Relaxed structures: FeAsS

Films of FeAsS with (001) faces were cut to different thicknesses. Each has the bulk's composition, and bare surfaces. The in-plane lattice was held at the bulk's, and all atoms relaxed.

The (001) surface of FeAsS (P21/c), 5.3 Å film, relaxed in PBEsol (Quantum ESPRESSO) (doubtful):
12
Lattice="5.5919 0 0 0 5.6626 0 0 0 16.9162" pbc="T T F"
As 1.941 2.082 6.805
S 0.706 4.935 6.783
Fe 2.624 0.048 7.437
Fe 0.013 3.021 7.355
As 4.74 0.893 7.454
S 3.533 3.742 7.455
S 2.059 0.547 9.461
As 0.852 3.397 9.463
Fe 2.968 4.242 9.48
Fe 5.579 1.268 9.561
As 3.651 2.208 10.111
S 4.886 5.017 10.133

The (001) surface of FeAsS (P21/c), 7.9 Å film, relaxed in PBEsol (Quantum ESPRESSO) (doubtful):
18
Lattice="5.5919 0 0 0 5.6626 0 0 0 19.5483" pbc="T T F"
As 1.997 2.115 6.738
S 0.751 5.062 6.785
Fe 0.014 3.125 7.096
Fe 2.677 0.094 7.448
S 3.571 3.776 7.448
As 4.826 0.995 7.609
As 0.778 3.246 9.223
S 2.046 0.518 9.408
Fe 2.863 4.205 9.534
Fe 0.067 1.157 10.014
S 4.842 4.844 10.14
As 3.574 2.116 10.325
As 2.03 4.367 11.94
S 0.775 1.586 12.1
Fe 5.473 5.268 12.101
Fe 2.81 2.237 12.452
S 3.546 0.3 12.764
As 4.793 3.247 12.81

The (001) surface of FeAsS (P21/c), 10.5 Å film, relaxed in PBEsol (Quantum ESPRESSO) (doubtful):
24
Lattice="5.5919 0 0 0 5.6626 0 0 0 22.1803" pbc="T T F"
As 1.993 2.131 6.728
S 0.746 5.085 6.793
Fe 0.01 3.143 7.071
Fe 2.674 0.112 7.447
S 3.569 3.798 7.434
As 4.822 1.021 7.639
As 0.765 3.242 9.207
S 2.039 0.53 9.405
Fe 2.863 4.213 9.53
Fe 0.05 1.151 10.019
S 4.847 4.823 10.16
As 3.533 2.11 10.4
As 2.059 4.324 11.78
S 0.745 1.611 12.021
Fe 5.542 5.283 12.161
Fe 2.729 2.222 12.651
S 3.553 0.242 12.775
As 4.827 3.192 12.973
As 0.77 5.414 14.541
Fe 2.918 0.66 14.733
S 2.023 2.637 14.746
Fe 5.582 3.291 15.109
S 4.846 1.349 15.388
As 3.599 4.303 15.452
